Crystal record: Ge4S7O (P1)

Ge4S7O was modelled from GeO2 (P41212) by replacing 87.5% of the O by S in an ordered pattern.

Structure relaxed by r2SCAN in a DFT program. Relaxed separately: the hybrid HSE06, PBEsol and the machine-learned potential SevenNet-0.

Computing times, on virtual CPUs of a shared AMD EPYC server
Method | k-points | One run
r2SCAN | 5×5×3 | 2.5 min on 1 CPU
PBEsol | 5×5×3 | 95 s on 1 CPU
r2SCAN+rVV10 | 5×5×3 | 98 s on 1 CPU
HSE06 | 3×3×2 | 2.6 min on 1 CPU
SevenNet-0 | n/a | under 1 s on 1 CPU
One run is the wall time to compute the 12-atom cell from scratch, at fixed geometry with those k-points, plus any analysis of its bands, orbitals and charges, which differs between methods. Semilocal runs correct the energies, forces and stresses of HSE06 for a coarse k-mesh, and a single run's time leaves them out.

The formation energy's elemental references include the S8 molecule. The HSE06 k-mesh is coarse, which can put its gap about 0.05 eV off.

Property | r2SCAN | HSE06 | PBEsol | SevenNet-0
Band gap (eV) | 2.25 | 3.07 | 1.77 | n/a
Formation energy (eV/atom) | −0.504 | −0.461 | −0.433 | −0.433
Volume per atom (Å³) | 23.17 | 23.64 | 22.43 | 23.97
Mean static permittivity | 8.6 | n/a | 10.1 | n/a
Bulk modulus (GPa) | n/a | 21 | 20 | 15
Harmonic-mean electron mass (m_e) | 0.935 | 0.922 | 0.757 | n/a

In r2SCAN the gap is indirect; the valence edge is mainly S p; the conduction edge is mainly S p and Ge s.

At 0 K, r2SCAN finds no imaginary vibration at the zone centre. Its r2SCAN energy of mixing from GeO2 and GeS2 in the P41212 structure is +29 meV/atom.

The crystal is triclinic (P1). Its primitive cell in POSCAR format:
Ge4S7O
1.0
5.8651 0.0752 0.023
0.0744 5.8356 -0.1457
0.0328 -0.2118 8.1307
S O Ge
7 1 4
Direct
0.211 0.8347 0.4859
0.7323 0.6772 0.7336
0.787 0.2113 0.9835
0.2751 0.3109 0.2417
0.7131 0.7404 0.2565
0.2279 0.7937 0.0004
0.2871 0.2902 0.7552
0.7638 0.1375 0.5601
0.1693 0.1735 0.9956
0.3342 0.6883 0.2456
0.8288 0.8414 0.505
0.6703 0.3008 0.7368